Relaxed structures: Ag2CdSiSe3Te

In Ag2CdSiSe3Te, one Cd atom in 4 was replaced by Cu, Ga or Hg. All runs used one cell of 32 atoms, in which the atoms and the lattice relaxed.

Ag2CdSiSe3Te (Cm), relaxed in r2SCAN:
{"group": "Cm", "cell": {"a": 8.502, "b": 8.331, "c": 7.382, "beta": 124.15}, "sites": [["Ag", "4b", 0.4923, 0.269, 0.9999], ["Cd", "2a", 0.0119, 0.5, 0.5168], ["Se", "2a", 0.1301, 0, 0.2973], ["Se", "4b", 0.1226, 0.2209, 0.7467], ["Si", "2a", 0.0233, 0, 0.5208], ["Te", "2a", 0.1652, 0.5, 0.2621]]}

Cu substituting for Cd in Ag2CdSiSe3Te (Cm), 1 in 4, relaxed in r2SCAN:
32
Lattice="-8.4197 0 -0.0106 4.1449 8.1366 -6.1548 4.1449 -8.1366 -6.1548" pbc="T T T"
Te 4.229 0 -10.559
Se -0.15 0 -10.308
Cd -2.165 -4.041 -9.141
Si 2.101 -4.002 -9.123
Si -2.103 0 -9.113
Cu 2.073 0 -9.131
Cd -2.165 4.041 -9.141
Si 2.101 4.002 -9.123
Se 2.018 -2.101 -7.858
Se 2.018 2.101 -7.858
Se 2.028 -5.828 -7.709
Se -2.195 -1.803 -7.682
Se -2.195 1.803 -7.682
Se 2.028 5.828 -7.709
Ag -0.015 -2.223 -6.219
Ag 4.015 -1.876 -6.188
Ag 4.015 1.876 -6.188
Ag -0.015 2.223 -6.219
Ag 4.072 -6.457 -6.119
Ag -0.088 -6.007 -6.136
Ag -0.088 6.007 -6.136
Ag 4.072 6.457 -6.119
Te -3.993 -4.106 -4.595
Te -3.993 4.106 -4.595
Te 0.205 0 -4.547
Se -0.205 -4.068 -4.344
Se -4.427 0 -4.329
Se -0.205 4.068 -4.344
Si -6.255 0 -2.956
Cd -2.121 0 -2.948
Se -6.346 -1.813 -1.559
Se -6.346 1.813 -1.559

Cu substituting for Cd in Ag2CdSiSe3Te (Cm), 1 in 4, relaxed in PBEsol:
32
Lattice="-8.3714 0 -0.0103 4.1212 8.0609 -6.0459 4.1212 -8.0609 -6.0459" pbc="T T T"
Te 4.184 0 -10.39
Se -0.11 0 -10.121
Cd -2.136 -3.999 -8.984
Si 2.095 -3.962 -8.959
Si -2.094 0 -8.958
Cd -2.136 3.999 -8.984
Si 2.095 3.962 -8.959
Cu 2.068 0 -8.947
Se 2.008 -2.058 -7.68
Se 2.008 2.058 -7.68
Se 2.004 -5.794 -7.539
Se -2.196 -1.801 -7.513
Se -2.196 1.801 -7.513
Se 2.004 5.794 -7.539
Ag -0.038 -2.201 -6.122
Ag 3.995 -1.89 -6.062
Ag 3.995 1.89 -6.062
Ag -0.038 2.201 -6.122
Ag 4.039 -6.439 -6.038
Ag -0.106 -5.945 -6.034
Ag -0.106 5.945 -6.034
Ag 4.039 6.439 -6.038
Te -3.97 -4.107 -4.544
Te 0.2 0 -4.498
Te -3.97 4.107 -4.544
Se -0.181 -4.027 -4.291
Se -4.375 0 -4.289
Se -0.181 4.027 -4.291
Si -6.209 0 -2.915
Cd -2.094 0 -2.9
Se -6.316 -1.813 -1.507
Se -6.316 1.813 -1.507

Ga substituting for Cd in Ag2CdSiSe3Te (Cm), 1 in 4, relaxed in r2SCAN:
32
Lattice="-8.5152 0 -0.0271 4.1799 8.3183 -6.0767 4.1799 -8.3183 -6.0767" pbc="T T T"
Te 4.383 0 -10.526
Se -0.268 0 -10.332
Ga 2.008 0 -9.115
Cd -2.216 -4.154 -9.048
Si 2.127 -4.155 -9.018
Si -2.137 0 -8.985
Cd -2.216 4.154 -9.048
Si 2.127 4.155 -9.018
Se 2.031 -2.226 -7.717
Se 2.031 2.226 -7.717
Se 2.018 -5.959 -7.585
Se -2.232 -1.844 -7.619
Se -2.232 1.844 -7.619
Se 2.018 5.959 -7.585
Ag 4.133 -6.41 -6.068
Ag -0.159 -6.094 -6.066
Ag -0.08 -2.198 -6.121
Ag 4.076 -1.883 -6.095
Ag 4.076 1.883 -6.095
Ag -0.08 2.198 -6.121
Ag -0.159 6.094 -6.066
Ag 4.133 6.41 -6.068
Te -4.029 -4.142 -4.522
Te 0.21 0 -4.458
Te -4.029 4.142 -4.522
Se -0.21 -4.132 -4.298
Se -4.456 0 -4.262
Se -0.21 4.132 -4.298
Si -6.312 0 -2.935
Cd -2.134 0 -2.855
Se -6.412 -1.843 -1.559
Se -6.412 1.843 -1.559

Ga substituting for Cd in Ag2CdSiSe3Te (Cm), 1 in 4, relaxed in PBEsol:
32
Lattice="-8.4707 0 -0.0274 4.1574 8.2831 -5.9477 4.1574 -8.2831 -5.9477" pbc="T T T"
Te 4.347 0 -10.322
Se -0.266 0 -10.16
Ga 1.988 0 -8.945
Cd -2.213 -4.141 -8.836
Si 2.113 -4.136 -8.839
Si -2.127 0 -8.782
Cd -2.213 4.141 -8.836
Si 2.113 4.136 -8.839
Se 2.016 -2.193 -7.528
Se 2.016 2.193 -7.528
Se 2.014 -5.947 -7.397
Se -2.22 -1.856 -7.421
Se -2.22 1.856 -7.421
Se 2.014 5.947 -7.397
Ag -0.082 -2.178 -5.989
Ag 4.057 -1.885 -5.976
Ag 4.057 1.885 -5.976
Ag -0.082 2.178 -5.989
Ag 4.117 -6.362 -5.937
Ag -0.144 -6.077 -5.94
Ag -0.144 6.077 -5.94
Ag 4.117 6.362 -5.937
Te -4.033 -4.117 -4.447
Te 0.195 0 -4.38
Te -4.033 4.117 -4.447
Se -0.191 -4.115 -4.245
Se -4.423 0 -4.214
Se -0.191 4.115 -4.245
Si -6.278 0 -2.866
Cd -2.135 0 -2.811
Se -6.373 -1.85 -1.487
Se -6.373 1.85 -1.487

Hg substituting for Cd in Ag2CdSiSe3Te (Cm), 1 in 4, relaxed in r2SCAN:
32
Lattice="-8.5084 0 -0.0358 4.1704 8.3397 -6.086 4.1704 -8.3397 -6.086" pbc="T T T"
Te 4.463 0 -10.632
Se -0.288 0 -10.382
Cd -2.216 -4.168 -9.056
Hg 2.136 0 -9.109
Cd -2.216 4.168 -9.056
Si 2.112 -4.17 -9.014
Si -2.117 0 -9.018
Si 2.112 4.17 -9.014
Se 2.012 -6.017 -7.642
Se 2.002 -2.334 -7.638
Se -2.247 -1.842 -7.648
Se -2.247 1.842 -7.648
Se 2.002 2.334 -7.638
Se 2.012 6.017 -7.642
Ag 4.09 -6.42 -6.075
Ag -0.164 -6.077 -6.118
Ag -0.156 -2.253 -6.096
Ag 4.084 -1.934 -6.086
Ag 4.084 1.934 -6.086
Ag -0.156 2.253 -6.096
Ag -0.164 6.077 -6.118
Ag 4.09 6.42 -6.075
Te -4.024 -4.17 -4.52
Te 0.227 0 -4.507
Te -4.024 4.17 -4.52
Se -0.215 -4.178 -4.281
Se -4.478 0 -4.31
Se -0.215 4.178 -4.281
Si -6.317 0 -2.951
Cd -2.143 0 -2.966
Se -6.424 -1.84 -1.57
Se -6.424 1.84 -1.57

Hg substituting for Cd in Ag2CdSiSe3Te (Cm), 1 in 4, relaxed in PBEsol:
32
Lattice="-8.4593 0 -0.0342 4.147 8.3005 -5.9608 4.147 -8.3005 -5.9608" pbc="T T T"
Te 4.418 0 -10.433
Se -0.269 0 -10.209
Cd -2.198 -4.149 -8.865
Hg 2.106 0 -8.906
Cd -2.198 4.149 -8.865
Si 2.108 -4.149 -8.829
Si -2.103 0 -8.837
Si 2.108 4.149 -8.829
Se 1.994 -6.004 -7.455
Se -2.237 -1.849 -7.461
Se -2.237 1.849 -7.461
Se 1.994 6.004 -7.455
Se 1.988 -2.304 -7.449
Se 1.988 2.304 -7.449
Ag 4.062 -6.38 -5.958
Ag -0.164 -6.063 -5.99
Ag -0.16 -2.232 -5.973
Ag 4.062 -1.938 -5.961
Ag 4.062 1.938 -5.961
Ag -0.16 2.232 -5.973
Ag -0.164 6.063 -5.99
Ag 4.062 6.38 -5.958
Te -4.008 -4.155 -4.449
Te 0.219 0 -4.438
Te -4.008 4.155 -4.449
Se -4.43 0 -4.259
Se -0.192 -4.157 -4.229
Se -0.192 4.157 -4.229
Si -6.272 0 -2.892
Cd -2.125 0 -2.902
Se -6.389 -1.847 -1.507
Se -6.389 1.847 -1.507
